Relaxed structures: ZrSn3S8

In ZrSn3S8, one S atom in 24 (site 4 of 4) was replaced by P, Se or Br. All runs used one cell of 36 atoms, in which the atoms and the lattice relaxed.

ZrSn3S8 (P-3m1), relaxed in r2SCAN+D3(BJ) (VASP):
{"group": "P-3m1", "cell": {"a": 3.661, "c": 23.64}, "sites": [["S", "2d", "1/3", "2/3", 0.187], ["S", "2d", "1/3", "2/3", 0.4382], ["S", "2d", "1/3", "2/3", 0.6894], ["S", "2d", "1/3", "2/3", 0.9388], ["Sn", "1b", 0, 0, 0.5], ["Sn", "2c", 0, 0, 0.2488], ["Zr", "1a", 0, 0, 0]]}

ZrSn3S8 (P-3m1), relaxed in rev-vdW-DF2 (VASP):
{"group": "P-3m1", "cell": {"a": 3.678, "c": 23.397}, "sites": [["S", "2d", "1/3", "2/3", 0.1854], ["S", "2d", "1/3", "2/3", 0.4365], ["S", "2d", "1/3", "2/3", 0.6876], ["S", "2d", "1/3", "2/3", 0.938], ["Sn", "1b", 0, 0, 0.5], ["Sn", "2c", 0, 0, 0.2489], ["Zr", "1a", 0, 0, 0]]}

P substituting for S (site 4 of 4) in ZrSn3S8 (P-3m1), 1 in 24, spin-polarized, relaxed in r2SCAN+D3(BJ) (VASP):
{"group": "P31m", "cell": {"a": 6.374, "c": 23.348}, "sites": [["P", "1a", 0, 0, 0.4391], ["S", "1a", 0, 0, 0.1889], ["S", "1a", 0, 0, 0.6873], ["S", "1a", 0, 0, 0.9392], ["S", "2b", "1/3", "2/3", 0.1895], ["S", "2b", "1/3", "2/3", 0.4349], ["S", "2b", "1/3", "2/3", 0.6873], ["S", "2b", "1/3", "2/3", 0.9392], ["S", "3c", 0, 0.6648, 0.5605], ["S", "3c", 0, 0.6666, 0.0623], ["S", "3c", 0, 0.6667, 0.8119], ["S", "3c", 0, 0.6686, 0.314], ["Sn", "3c", 0, 0.3324, 0.2516], ["Sn", "3c", 0, "1/3", 0.7495], ["Sn", "3c", 0, 0.3413, 0.4973], ["Zr", "3c", 0, 0.3333, 0.0006]]}

P substituting for S (site 4 of 4) in ZrSn3S8 (P-3m1), 1 in 24, spin-polarized, relaxed in rev-vdW-DF2 (VASP):
{"group": "P31m", "cell": {"a": 6.408, "c": 22.92}, "sites": [["P", "1a", 0, 0, 0.4338], ["S", "1a", 0, 0, 0.1888], ["S", "1a", 0, 0, 0.6838], ["S", "1a", 0, 0, 0.9384], ["S", "2b", "1/3", "2/3", 0.1897], ["S", "2b", "1/3", "2/3", 0.4316], ["S", "2b", "1/3", "2/3", 0.6838], ["S", "2b", "1/3", "2/3", 0.9384], ["S", "3c", 0, 0.6635, 0.5613], ["S", "3c", 0, 0.6665, 0.064], ["S", "3c", 0, 0.6666, 0.8129], ["S", "3c", 0, 0.6698, 0.3188], ["Sn", "3c", 0, 0.3319, 0.2539], ["Sn", "3c", 0, 0.3333, 0.7483], ["Sn", "3c", 0, 0.3386, 0.4957], ["Zr", "3c", 0, 0.3334, 0.0011]]}

Se substituting for S (site 4 of 4) in ZrSn3S8 (P-3m1), 1 in 24, relaxed in r2SCAN+D3(BJ) (VASP):
{"group": "P31m", "cell": {"a": 6.353, "c": 23.691}, "sites": [["S", "1a", 0, 0, 0.1861], ["S", "1a", 0, 0, 0.6902], ["S", "1a", 0, 0, 0.9388], ["S", "2b", "1/3", "2/3", 0.186], ["S", "2b", "1/3", "2/3", 0.4399], ["S", "2b", "1/3", "2/3", 0.6902], ["S", "2b", "1/3", "2/3", 0.9388], ["S", "3c", 0, 0.666, 0.3092], ["S", "3c", 0, 0.6667, 0.0606], ["S", "3c", 0, 0.6667, 0.8133], ["S", "3c", 0, 0.6676, 0.5633], ["Se", "1a", 0, 0, 0.4335], ["Sn", "3c", 0, 0.3333, 0.7518], ["Sn", "3c", 0, 0.3334, 0.2476], ["Sn", "3c", 0, 0.3365, 0.5016], ["Zr", "3c", 0, "1/3", 0.9997]]}

Se substituting for S (site 4 of 4) in ZrSn3S8 (P-3m1), 1 in 24, relaxed in rev-vdW-DF2 (VASP):
{"group": "P31m", "cell": {"a": 6.382, "c": 23.465}, "sites": [["S", "1a", 0, 0, 0.1845], ["S", "1a", 0, 0, 0.6884], ["S", "1a", 0, 0, 0.938], ["S", "2b", "1/3", "2/3", 0.1843], ["S", "2b", "1/3", "2/3", 0.4385], ["S", "2b", "1/3", "2/3", 0.6884], ["S", "2b", "1/3", "2/3", 0.938], ["S", "3c", 0, 0.6659, 0.3109], ["S", "3c", 0, 0.6667, 0.0613], ["S", "3c", 0, 0.6667, 0.8149], ["S", "3c", 0, 0.6675, 0.5652], ["Se", "1a", 0, 0, 0.4318], ["Sn", "3c", 0, 0.3334, 0.7516], ["Sn", "3c", 0, 0.3334, 0.2476], ["Sn", "3c", 0, 0.3366, 0.5018], ["Zr", "3c", 0, 0.3333, 0.9996]]}

Br substituting for S (site 4 of 4) in ZrSn3S8 (P-3m1), 1 in 24, spin-polarized, relaxed in r2SCAN+D3(BJ) (VASP):
{"group": "P31m", "cell": {"a": 6.367, "c": 23.811}, "sites": [["Br", "1a", 0, 0, 0.43], ["S", "1a", 0, 0, 0.184], ["S", "1a", 0, 0, 0.6923], ["S", "1a", 0, 0, 0.9386], ["S", "2b", "1/3", "2/3", 0.184], ["S", "2b", "1/3", "2/3", 0.4408], ["S", "2b", "1/3", "2/3", 0.6919], ["S", "2b", "1/3", "2/3", 0.9386], ["S", "3c", 0, 0.666, 0.3064], ["S", "3c", 0, 0.6665, 0.8145], ["S", "3c", 0, 0.6667, 0.0597], ["S", "3c", 0, 0.6783, 0.565], ["Sn", "3c", 0, 0.3333, 0.2449], ["Sn", "3c", 0, 0.3334, 0.7535], ["Sn", "3c", 0, 0.3512, 0.5052], ["Zr", "3c", 0, 0.3333, 0.9991]]}

Br substituting for S (site 4 of 4) in ZrSn3S8 (P-3m1), 1 in 24, spin-polarized, relaxed in rev-vdW-DF2 (VASP):
{"group": "P31m", "cell": {"a": 6.394, "c": 23.597}, "sites": [["Br", "1a", 0, 0, 0.4288], ["S", "1a", 0, 0, 0.1819], ["S", "1a", 0, 0, 0.6908], ["S", "1a", 0, 0, 0.9378], ["S", "2b", "1/3", "2/3", 0.1818], ["S", "2b", "1/3", "2/3", 0.4394], ["S", "2b", "1/3", "2/3", 0.6902], ["S", "2b", "1/3", "2/3", 0.9378], ["S", "3c", 0, 0.6657, 0.3076], ["S", "3c", 0, 0.6664, 0.8162], ["S", "3c", 0, 0.6667, 0.0603], ["S", "3c", 0, 0.6798, 0.5672], ["Sn", "3c", 0, 0.3333, 0.2445], ["Sn", "3c", 0, 0.3335, 0.7536], ["Sn", "3c", 0, 0.3517, 0.5057], ["Zr", "3c", 0, 0.3333, 0.9991]]}
